Relaxed structures: AlP

A uniaxial stress strained AlP along [001]. Positive strain is tensile. The atoms and the rest of the lattice relaxed, so that the only stress is the imposed one.

AlP (F-43m), -1.5% uniaxial strain along [001], relaxed in PBEsol (Quantum ESPRESSO):
{"group": "I-4m2", "cell": {"a": 3.886, "c": 5.385}, "sites": [["Al", "2a", 0, 0, 0], ["P", "2c", 0, 0.5, 0.25]]}

AlP (F-43m), +1.5% uniaxial strain along [001], relaxed in PBEsol (Quantum ESPRESSO):
{"group": "I-4m2", "cell": {"a": 3.847, "c": 5.549}, "sites": [["Al", "2a", 0, 0, 0], ["P", "2c", 0, 0.5, 0.25]]}

AlP (F-43m), +3% uniaxial strain along [001], relaxed in PBEsol (Quantum ESPRESSO):
{"group": "I-4m2", "cell": {"a": 3.828, "c": 5.631}, "sites": [["Al", "2a", 0, 0, 0], ["P", "2c", 0, 0.5, 0.25]]}

AlP (F-43m), +3% uniaxial strain along [001], other dimensions held, relaxed in PBEsol (Quantum ESPRESSO):
{"group": "I-4m2", "cell": {"a": 3.866, "c": 5.631}, "sites": [["Al", "2a", 0, 0, 0], ["P", "2c", 0, 0.5, 0.25]]}
